Crystal record: YAsO2F2 (P-4m2)

This crystal was built from YBiO2F2 (P-4m2) by replacing Bi by As.

Structure relaxed by r2SCAN in the program VASP. Also run on that structure: the hybrid HSE06 (VASP). Relaxed separately: PBEsol (VASP) and the machine-learned potential SevenNet-0.

Computing times, on virtual CPUs of a shared Intel Xeon server
Method | k-points | One run
r2SCAN (VASP) | 9×9×7 | 2.8 min on 1 CPU
PBEsol (VASP) | 9×9×7 | 86 s on 1 CPU
HSE06 (VASP) | 8×8×6 | 13 min on 8 CPUs
HSE06+BSE (VASP) | 9×9×6 | 18 min on 16 CPUs
SevenNet-0 | n/a | under 1 s on 1 CPU
One run is the wall time to compute the 6-atom cell from scratch, at fixed geometry with those k-points, plus any analysis of its bands, orbitals and charges, which differs between methods. HSE06 (VASP) takes its exact exchange from every second k-point along each axis. The time of a method with +BSE in its name includes its semilocal bands and screening, but not the run whose gap it borrows.

A machine-learned potential finds that this structure, once disturbed, distorts and gains at least 248 meV per atom. Optical values are for the mean permittivity over polarisations, from direct transitions, broadened by 0.1 eV or more, and lack excitons, local fields and phonons. They have a k-mesh of their own (24×24×18), which can leave them a few per cent off. For HSE06 they come from the transitions of r2SCAN, all moved by the difference between the direct gaps, which can jump by a few tenths of an eV where that gap changes its k-point or its bands. The onset of absorption is not the band gap. In tests on known crystals, it was typically 23% too low in PBEsol and 8% too low in r2SCAN, but 9% too high with the hybrid HSE06. In tests on transparent crystals, the index at 589 nm was typically 11% too high in PBEsol and 6% too high in r2SCAN, and 3 or 4% off with the hybrid HSE06. In tests on known crystals, the index and extinction at 193 nm were typically 0.1 off, and at times 0.6. A method whose gap is too narrow can find absorption in a crystal that is really transparent at that wavelength.

Property | r2SCAN | HSE06 | PBEsol | SevenNet-0
Band gap (eV) | 0.45 | 1.05 | 0.44 | n/a
Formation energy (eV/atom) | −2.687 | n/a | −2.574 | −2.469
Volume per atom (Å³) | 12.69 | n/a | 12.43 | 13.12
Onset of strong absorption (10 per μm), in eV | 2.98 | 3.78 | 2.89 | n/a
Reflectance at 589 nm (%) | 18.4 | 15.0 | 20.7 | n/a
Refractive index at 589 nm | 2.50 | 2.27 | 2.67 | n/a
Extinction coefficient at 193 nm | 0.86 | 0.78 | 1.18 | n/a
Harmonic-mean electron mass (m_e) | 0.708 | n/a | 0.654 | n/a
Harmonic-mean hole mass (m_e) | 1.06 | n/a | 1.13 | n/a
Highest TO phonon at Γ (cm⁻¹) | n/a | n/a | 477 | 437

In r2SCAN the gap is indirect; the valence edge is mainly O p and As s; the conduction edge is mainly As p. Excitons were added by the Bethe-Salpeter equation (HSE06+BSE, in VASP), on r2SCAN bands moved rigidly to the gap of HSE06. In tests, such excitons' binding energies lay 10 to 90% above those of published calculations. The ions are held still. In a polar crystal their screening weakens the real binding, at times severalfold if it is well under 1 eV. The equation's k-mesh and limited bands can put its refractive index 5% off, or 10% near the absorption edge. HSE06's gap is often 1 to 3 eV too narrow in a wide-gap crystal, and about 1 eV in a thin film, which puts the excitons too low by as much, and an index up to 15% too high. In HSE06+BSE, the lowest direct exciton's binding energy is 0.43 eV, the lowest bright exciton's energy is 2.83 eV, the onset of strong absorption is 2.78 eV and the mean refractive index at 589 nm is 2.64. The binding energy counts from the smallest direct gap, and that exciton is bright.

At 0 K, PBEsol finds it unstable, with imaginary vibration at the zone centre (down to 272i cm⁻¹).

The crystal is tetragonal, P-4m2 (No. 115), with a = 3.758 Å, c = 5.391 Å. Its sites are O 2g (0, 1/2, 0.300); F 2g (1/2, 0, 0.200); Y 1a (0, 0, 0); As 1c (1/2, 1/2, 1/2). Y has 4 F at 2.17 and 4 O at 2.48 Å; As has 4 F at 2.48 and 4 O at 2.17 Å.